Relaxed structures: In2PSb

The amount of Si in In2PSb was varied, by putting it in place of one P atom in cells of 28 and 16 atoms. In each cell the atoms and the lattice relaxed.

Si substituting for P in In2PSb (R3m), 14.3% Si, relaxed in PBEsol (VASP):
{"group": "R3", "cell": {"a": 11.521, "c": 21.843}, "sites": [["In", "3a", 0, 0, 0.2217], ["In", "3a", 0, 0, 0.7053], ["In", "9b", 0.0466, 0.8077, 0.8884], ["In", "9b", 0.048, 0.8112, 0.3723], ["In", "9b", 0.1441, 0.4279, 0.7038], ["In", "9b", 0.1442, 0.4297, 0.2222], ["P", "9b", 0.0474, 0.8109, 0.2558], ["P", "9b", 0.1423, 0.4298, 0.5877], ["Sb", "3a", 0, 0, 0.0913], ["Sb", "9b", 0.047, 0.8089, 0.7589], ["Sb", "9b", 0.1407, 0.425, 0.0917], ["Si", "3a", 0, 0, 0.5889]]}

Si substituting for P in In2PSb (R3m), 25% Si, relaxed in PBEsol (VASP):
{"group": "R3m", "cell": {"a": 8.716, "c": 21.822}, "sites": [["In", "3a", 0, 0, 0.0117], ["In", "3a", 0, 0, 0.493], ["In", "9b", 0.0033, 0.5016, 0.0092], ["In", "9b", 0.1678, 0.3357, 0.8245], ["P", "9b", 0.1673, 0.3346, 0.4592], ["Sb", "3a", 0, 0, 0.6237], ["Sb", "9b", 0.0043, 0.5021, 0.6217], ["Si", "3a", 0, 0, 0.1277]]}
